Crystal record: BaIrAlO6 (P-31c)

This crystal was derived from BaIrAlO6 (P312) by rearranging the Al and Ir atoms into a pattern of space group P-31c.

r2SCAN: meta-GGA DFT (VASP), gave the structure
SevenNet-l3i5: machine-learned potential, relaxed for itself
N12: plane-wave DFT (VASP), relaxed for itself

Computing times, on virtual CPUs of a shared Intel Xeon server
Method | k-points | One run
r2SCAN (VASP) | 7×7×3 | not given
r2SCAN (GPAW) | 7×7×3 | 36 min on 8 CPUs
N12 (VASP) | 7×7×3 | not given
HSEsol (VASP) | 4×4×2 | not given
HSE06 (VASP) | 8×8×4 | not given
SevenNet-l3i5 | n/a | 1.5 s on 1 CPU
One run is the wall time to compute the 18-atom cell from scratch, at fixed geometry with those k-points, plus any analysis of its bands, orbitals and charges, which differs between methods. HSE06 (VASP) takes its exact exchange from every second k-point along each axis.

N12 is a nonseparable gradient functional of the Minnesota family, fitted to molecules and solids.

data_BaIrAlO6
_symmetry_space_group_name_H-M 'P-31c'
_symmetry_Int_Tables_number 163
_cell_length_a 5.102
_cell_length_b 5.102
_cell_length_c 11.375
_cell_angle_alpha 90
_cell_angle_beta 90
_cell_angle_gamma 120
loop_
_atom_site_label
_atom_site_fract_x
_atom_site_fract_y
_atom_site_fract_z
O1 0.0025 0.4034 0.3457
Al1 0.3333 0.6667 0.25
Ir1 0.6667 0.3333 0.25
Ba1 0 0 0

Ba has 6 O at 2.70 Å; Al has 6 O at 1.89 Å; Ir has 6 O at 1.91 Å.

At 0 K, SevenNet-l3i5 finds no imaginary vibration in a supercell of 72 atoms.

Method | Formation energy (eV/atom) | Volume per atom (Å³) | Bulk modulus (GPa)
r2SCAN | −1.945 | 14.24 | n/a
SevenNet-l3i5 | −1.753 | 14.71 | 81
N12 | −1.730 | 14.06 | n/a

It has no band gap in r2SCAN.